Relaxed structures: WAlO4

In WAlO4, one Al atom in 8 was replaced by Mo or Pd. All runs used one cell of 48 atoms, in which the atoms and the lattice relaxed.

WAlO4 (C2/m), relaxed in SG4 (VASP):
{"group": "C2/m", "cell": {"a": 9.126, "b": 5.719, "c": 4.567, "beta": 92.27}, "sites": [["Al", "4i", 0.2398, 0, 0.511], ["O", "4i", 0.0979, 0, 0.7998], ["O", "4i", 0.1149, 0.5, 0.7771], ["O", "8j", 0.1505, 0.2537, 0.3022], ["W", "4g", 0, 0.2714, 0]]}

WAlO4 (C2/m), relaxed in r2SCAN+D3(BJ) (our DFT code):
{"group": "C2/m", "cell": {"a": 9.091, "b": 5.709, "c": 4.55, "beta": 92.28}, "sites": [["Al", "4i", 0.2395, 0, 0.5109], ["O", "4i", 0.0979, 0, 0.7999], ["O", "4i", 0.1151, 0.5, 0.7771], ["O", "8j", 0.1503, 0.2538, 0.3022], ["W", "4g", 0, 0.272, 0]]}

WAlO4 (C2/m), relaxed in r2SCANh (our DFT code):
{"group": "C2/m", "cell": {"a": 9.086, "b": 5.706, "c": 4.547, "beta": 92.32}, "sites": [["Al", "4i", 0.2393, 0, 0.511], ["O", "4i", 0.0975, 0, 0.8004], ["O", "4i", 0.1148, 0.5, 0.7776], ["O", "8j", 0.1503, 0.254, 0.3019], ["W", "4g", 0, 0.2723, 0]]}

Mo substituting for Al in WAlO4 (C2/m), 1 in 8, spin-polarized, relaxed in r2SCAN (our DFT code) (doubtful: the cells may differ in a second way, such as a distortion that only some of them made, so their differences needn't come from the stated change):
{"group": "C2/m", "cell": {"a": 9.196, "b": 11.477, "c": 9.201, "beta": 92.56}, "sites": [["Al", "2b", 0, 0.5, 0], ["Al", "2c", 0, 0, 0.5], ["Al", "2d", 0, 0.5, 0.5], ["Al", "4g", 0, 0.2557, 0], ["Al", "4h", 0, 0.2493, 0.5], ["Mo", "2a", 0, 0, 0], ["O", "4i", 0.1495, 0.5, 0.3518], ["O", "4i", 0.1497, 0, 0.3473], ["O", "4i", 0.1531, 0.5, 0.8496], ["O", "4i", 0.1547, 0, 0.8437], ["O", "8j", 0.0979, 0.3747, 0.5983], ["O", "8j", 0.0991, 0.3769, 0.1001], ["O", "8j", 0.0995, 0.1245, 0.5984], ["O", "8j", 0.1031, 0.1368, 0.1025], ["O", "8j", 0.138, 0.249, 0.8588], ["O", "8j", 0.1392, 0.2498, 0.3638], ["W", "8j", 0.2477, 0.3652, 0.7472], ["W", "8j", 0.2486, 0.3651, 0.253]]}

Mo substituting for Al in WAlO4 (C2/m), 1 in 8, spin-polarized, relaxed in PBEsol (our DFT code) (doubtful: the cells may differ in a second way, such as a distortion that only some of them made, so their differences needn't come from the stated change):
{"group": "C2/m", "cell": {"a": 9.203, "b": 11.442, "c": 9.207, "beta": 92.43}, "sites": [["Al", "2b", 0, 0.5, 0], ["Al", "2c", 0, 0, 0.5], ["Al", "2d", 0, 0.5, 0.5], ["Al", "4g", 0, 0.255, 0], ["Al", "4h", 0, 0.2491, 0.5], ["Mo", "2a", 0, 0, 0], ["O", "4i", 0.1497, 0.5, 0.3513], ["O", "4i", 0.1502, 0, 0.3477], ["O", "4i", 0.1523, 0.5, 0.8495], ["O", "4i", 0.1524, 0, 0.8464], ["O", "8j", 0.0979, 0.3749, 0.5983], ["O", "8j", 0.0994, 0.1243, 0.599], ["O", "8j", 0.0997, 0.3766, 0.1], ["O", "8j", 0.1026, 0.1337, 0.1021], ["O", "8j", 0.1381, 0.2491, 0.8593], ["O", "8j", 0.1392, 0.2498, 0.3632], ["W", "8j", 0.247, 0.3653, 0.7469], ["W", "8j", 0.2489, 0.3652, 0.2526]]}

Mo substituting for Al in WAlO4 (C2/m), 1 in 8, spin-polarized, relaxed in r2SCAN+D3(BJ) (our DFT code) (doubtful: the cells may differ in a second way, such as a distortion that only some of them made, so their differences needn't come from the stated change):
{"group": "C2/m", "cell": {"a": 9.174, "b": 11.455, "c": 9.179, "beta": 92.53}, "sites": [["Al", "2b", 0, 0.5, 0], ["Al", "2c", 0, 0, 0.5], ["Al", "2d", 0, 0.5, 0.5], ["Al", "4g", 0, 0.2557, 0], ["Al", "4h", 0, 0.2493, 0.5], ["Mo", "2a", 0, 0, 0], ["O", "4i", 0.1493, 0.5, 0.3521], ["O", "4i", 0.1494, 0, 0.3475], ["O", "4i", 0.1528, 0.5, 0.8499], ["O", "4i", 0.1545, 0, 0.8438], ["O", "8j", 0.0978, 0.3747, 0.5983], ["O", "8j", 0.0991, 0.377, 0.1], ["O", "8j", 0.0995, 0.1245, 0.5983], ["O", "8j", 0.1031, 0.1368, 0.1024], ["O", "8j", 0.1378, 0.249, 0.8589], ["O", "8j", 0.1391, 0.2498, 0.3639], ["W", "8j", 0.2476, 0.3653, 0.7471], ["W", "8j", 0.2486, 0.3651, 0.253]]}

Mo substituting for Al in WAlO4 (C2/m), 1 in 8, spin-polarized, relaxed in r2SCANh (our DFT code) (doubtful: the cells may differ in a second way, such as a distortion that only some of them made, so their differences needn't come from the stated change):
{"group": "C2/m", "cell": {"a": 9.17, "b": 11.456, "c": 9.175, "beta": 92.6}, "sites": [["Al", "2b", 0, 0.5, 0], ["Al", "2c", 0, 0, 0.5], ["Al", "2d", 0, 0.5, 0.5], ["Al", "4g", 0, 0.2558, 0], ["Al", "4h", 0, 0.2495, 0.5], ["Mo", "2a", 0, 0, 0], ["O", "4i", 0.1497, 0.5, 0.3518], ["O", "4i", 0.1498, 0, 0.3471], ["O", "4i", 0.1534, 0.5, 0.8494], ["O", "4i", 0.1557, 0, 0.8424], ["O", "8j", 0.098, 0.3745, 0.5985], ["O", "8j", 0.0991, 0.377, 0.1002], ["O", "8j", 0.0996, 0.1246, 0.5983], ["O", "8j", 0.1035, 0.1378, 0.1029], ["O", "8j", 0.138, 0.2489, 0.8584], ["O", "8j", 0.1395, 0.2498, 0.3638], ["W", "8j", 0.2479, 0.3651, 0.7473], ["W", "8j", 0.2486, 0.365, 0.2531]]}

Mo substituting for Al in WAlO4 (C2/m), 1 in 8, spin-polarized, relaxed in HSE06 (our DFT code) (doubtful: the cells may differ in a second way, such as a distortion that only some of them made, so their differences needn't come from the stated change):
{"group": "C2/m", "cell": {"a": 9.182, "b": 11.455, "c": 9.186, "beta": 92.66}, "sites": [["Al", "2b", 0, 0.5, 0], ["Al", "2c", 0, 0, 0.5], ["Al", "2d", 0, 0.5, 0.5], ["Al", "4g", 0, 0.2557, 0], ["Al", "4h", 0, 0.2495, 0.5], ["Mo", "2a", 0, 0, 0], ["O", "4i", 0.1504, 0.5, 0.3511], ["O", "4i", 0.1505, 0, 0.3466], ["O", "4i", 0.154, 0.5, 0.8488], ["O", "4i", 0.156, 0, 0.8422], ["O", "8j", 0.0981, 0.3745, 0.5986], ["O", "8j", 0.0992, 0.3769, 0.1004], ["O", "8j", 0.0997, 0.1247, 0.5984], ["O", "8j", 0.1036, 0.1376, 0.103], ["O", "8j", 0.1385, 0.2489, 0.8579], ["O", "8j", 0.1401, 0.2499, 0.3633], ["W", "8j", 0.2481, 0.3651, 0.7474], ["W", "8j", 0.2487, 0.3651, 0.253]]}

Pd substituting for Al in WAlO4 (C2/m), 1 in 8, relaxed in r2SCAN (our DFT code):
48
Lattice="-0.1812 5.7659 4.5748 -0.1812 -5.7659 4.5748 9.1455 0 0.0036" pbc="T T T"
O 3.729 0 0.848
O 8.06 0 1.018
O 1.259 -1.581 1.347
O 1.259 1.581 1.347
O 5.903 -1.463 1.382
O 5.903 1.463 1.382
Al 2.108 -2.938 2.333
Pd 2.273 0 2.263
Al 6.658 0 2.332
Al 2.108 2.938 2.333
O 7.638 -1.404 3.188
O 7.638 1.404 3.188
O 3.091 -1.631 3.254
O 3.091 1.631 3.254
O 5.51 -2.881 3.576
O 0.834 0 3.621
O 5.51 2.881 3.576
O 0.72 -2.869 3.65
O 5.296 0 3.655
O 0.72 2.869 3.65
W 8.953 -4.46 4.573
W 4.412 -4.191 4.566
W 4.407 -1.568 4.588
W 8.944 -1.359 4.578
W 8.944 1.359 4.578
W 4.407 1.568 4.588
W 4.412 4.191 4.566
W 8.953 4.46 4.573
O 8.004 -2.861 5.477
O 3.466 0 5.47
O 8.004 2.861 5.477
O 3.335 -2.897 5.61
O 7.887 0 5.579
O 3.335 2.897 5.61
O 5.727 -1.47 5.975
O 1.136 -1.397 5.954
O 1.136 1.397 5.954
O 5.727 1.47 5.975
Al 6.672 -2.884 6.819
Al 2.12 0 6.809
Al 6.672 2.884 6.819
Al 6.495 0 6.908
O 2.896 -1.441 7.764
O 7.473 -1.43 7.764
O 2.896 1.441 7.764
O 7.473 1.43 7.764
O 0.73 0 8.153
O 5.166 0 8.232

Pd substituting for Al in WAlO4 (C2/m), 1 in 8, relaxed in PBEsol (our DFT code):
48
Lattice="-0.1789 5.7576 4.5781 -0.1789 -5.7576 4.5781 9.1523 0 0.0084" pbc="T T T"
O 3.728 0 0.851
O 8.068 0 1.019
O 1.264 -1.568 1.349
O 1.264 1.568 1.349
O 5.905 -1.46 1.386
O 5.905 1.46 1.386
Al 2.114 -2.93 2.335
Pd 2.274 0 2.265
Al 6.665 0 2.338
Al 2.114 2.93 2.335
O 7.647 -1.403 3.196
O 7.647 1.403 3.196
O 3.096 -1.615 3.253
O 3.096 1.615 3.253
O 5.514 -2.877 3.584
O 0.836 0 3.624
O 5.514 2.877 3.584
O 0.724 -2.863 3.654
O 5.303 0 3.666
O 0.724 2.863 3.654
W 8.962 -4.449 4.581
W 4.415 -4.187 4.573
W 4.412 -1.562 4.593
W 8.955 -1.358 4.585
W 8.955 1.358 4.585
W 4.412 1.562 4.593
W 4.415 4.187 4.573
W 8.962 4.449 4.581
O 8.017 -2.86 5.485
O 3.474 0 5.476
O 8.017 2.86 5.485
O 3.34 -2.891 5.613
O 7.898 0 5.585
O 3.34 2.891 5.613
O 5.733 -1.467 5.981
O 1.138 -1.398 5.958
O 1.138 1.398 5.958
O 5.733 1.467 5.981
Al 6.678 -2.881 6.828
Al 2.123 0 6.816
Al 6.678 2.881 6.828
Al 6.503 0 6.917
O 2.903 -1.441 7.773
O 7.484 -1.429 7.774
O 2.903 1.441 7.773
O 7.484 1.429 7.774
O 0.732 0 8.16
O 5.169 0 8.245

Pd substituting for Al in WAlO4 (C2/m), 1 in 8, relaxed in SG4 (VASP):
48
Lattice="-0.1801 5.7586 4.5815 -0.1801 -5.7586 4.5815 9.1588 0 0.0064" pbc="T T T"
O 3.728 0 0.855
O 8.07 0 1.022
O 1.267 -1.571 1.353
O 5.911 -1.461 1.387
O 5.911 1.461 1.387
O 1.267 1.571 1.353
Al 2.116 -2.93 2.336
Pd 2.275 0 2.266
Al 6.671 0 2.337
Al 2.116 2.93 2.336
O 7.65 -1.403 3.194
O 7.65 1.403 3.194
O 3.095 -1.618 3.253
O 3.095 1.618 3.253
O 5.521 -2.877 3.583
O 0.84 0 3.625
O 5.521 2.877 3.583
O 0.726 -2.865 3.654
O 5.31 0 3.663
O 0.726 2.865 3.654
W 8.967 -4.448 4.582
W 4.418 -4.188 4.574
W 4.414 -1.561 4.596
W 8.96 -1.359 4.587
W 8.96 1.359 4.587
W 4.414 1.561 4.596
W 4.418 4.188 4.574
W 8.967 4.448 4.582
O 8.017 -2.861 5.491
O 3.47 0 5.482
O 8.017 2.861 5.491
O 3.338 -2.891 5.619
O 7.899 0 5.591
O 3.338 2.891 5.619
O 5.737 -1.467 5.987
O 1.14 -1.398 5.964
O 1.14 1.398 5.964
O 5.737 1.467 5.987
Al 6.68 -2.882 6.831
Al 2.121 0 6.821
Al 6.68 2.882 6.831
Al 6.508 0 6.922
O 2.901 -1.44 7.775
O 7.485 -1.428 7.775
O 2.901 1.44 7.775
O 7.485 1.428 7.775
O 0.734 0 8.163
O 5.174 0 8.246

Pd substituting for Al in WAlO4 (C2/m), 1 in 8, relaxed in r2SCAN+D3(BJ) (our DFT code):
48
Lattice="-0.1796 5.7544 4.5643 -0.1796 -5.7544 4.5643 9.1236 0 0.0058" pbc="T T T"
O 3.719 0 0.847
O 8.038 0 1.019
O 1.257 -1.578 1.346
O 1.257 1.578 1.346
O 5.889 -1.46 1.38
O 5.889 1.46 1.38
Al 2.103 -2.933 2.328
Pd 2.27 0 2.257
Al 6.643 0 2.328
Al 2.103 2.933 2.328
O 3.083 -1.627 3.246
O 7.621 -1.401 3.182
O 7.621 1.401 3.182
O 3.083 1.627 3.246
O 0.72 -2.863 3.641
O 5.501 -2.874 3.568
O 0.837 0 3.611
O 5.286 0 3.646
O 0.72 2.863 3.641
O 5.501 2.874 3.568
W 8.932 -4.45 4.564
W 4.403 -4.181 4.556
W 4.397 -1.564 4.579
W 8.923 -1.354 4.57
W 8.923 1.354 4.57
W 4.397 1.564 4.579
W 4.403 4.181 4.556
W 8.932 4.45 4.564
O 7.985 -2.857 5.468
O 3.456 0 5.459
O 7.985 2.857 5.468
O 3.325 -2.891 5.599
O 7.865 0 5.572
O 3.325 2.891 5.599
O 1.135 -1.394 5.942
O 1.135 1.394 5.942
O 5.714 -1.466 5.963
O 5.714 1.466 5.963
Al 6.659 -2.879 6.805
Al 2.116 0 6.795
Al 6.659 2.879 6.805
Al 6.481 0 6.895
O 2.891 -1.438 7.746
O 7.457 -1.427 7.747
O 2.891 1.438 7.746
O 7.457 1.427 7.747
O 0.734 0 8.133
O 5.157 0 8.214
